Cr6GaPt (Pm-3)

Cr6GaPt was built from Cr3Pt (Pm-3n) by making a 1 + 1 superlattice of Pt and Cu (001) planes, then replacing Cu by Ga.

r2SCAN: meta-GGA DFT (our DFT code), gave the structure
HSE06: hybrid DFT (our DFT code), relaxed for itself
PBEsol: plane-wave DFT (our DFT code), relaxed for itself
SevenNet-0: machine-learned potential, relaxed for itself

Computing times, on virtual CPUs of a shared Intel Xeon server
Method | k-points | One run
r2SCAN (our DFT code) | 8×8×8 | 59 s on 1 CPU
PBEsol (our DFT code) | 8×8×8 | 27 s on 1 CPU
MGGAC (VASP) | 8×8×8 | not given
r2SCAN+rVV10 (VASP) | 8×8×8 | not given
HSE06 (our DFT code) | 7×7×7 | 35 s on 6 CPUs
SevenNet-0 | n/a | under 1 s on 1 CPU
One run is the wall time to compute the 8-atom cell from scratch, at fixed geometry with those k-points, plus any analysis of its bands, orbitals and charges, which differs between methods.

The properties listed below are for a state with no moment on Cr. HSE06 tends to make a metal's bands too wide and its moments too large, so a GGA is often nearer to measurement. The density of states is a broadened average over interpolated bands, and can be 20% or more from the value at the Fermi level itself. A review of the runs doubts the formation energy from r2SCAN (our DFT code), r2SCAN+rVV10 (VASP) and HSE06 (our DFT code), as the reference from which the result counts may be unsound.

The crystal is cubic (Pm-3). Its primitive cell in JSON:
{"lattice_angstrom": [[4.5968, 0.0, 0.0], [0.0, 4.5968, 0.0], [0.0, 0.0, 4.5968]], "species": ["Cr", "Cr", "Cr", "Cr", "Cr", "Cr", "Ga", "Pt"], "fractional": [[0.7629, 0.0, 0.5], [0.2371, 0.0, 0.5], [0.5, 0.2371, 0.0], [0.5, 0.7629, 0.0], [0.0, 0.5, 0.7629], [0.0, 0.5, 0.2371], [0.0, 0.0, 0.0], [0.5, 0.5, 0.5]]}

Property | r2SCAN | HSE06 | PBEsol | SevenNet-0
Formation energy (eV/atom) | 0.153 | 0.823 | −0.077 | −0.138
Volume per atom (Å³) | 12.14 | 11.98 | 11.99 | 12.44
Bulk modulus (GPa) | 258 | 256 | 262 | 226
Density of states at E_F (states/eV per atom) | 0.79 | 0.59 | 0.77 | n/a
Shear modulus (GPa) | 124 | 97 | 129 | 32
Debye temperature from elasticity (K) | 513 | 456 | 522 | 268
Highest phonon at Γ (cm⁻¹) | n/a | 331 | 308 | 273

It has no band gap in r2SCAN, and the states at the Fermi level are mainly Cr d. It has none in HSE06 either.

At 0 K, PBEsol finds no imaginary vibration at the zone centre. In r2SCAN it is unstable against its elements.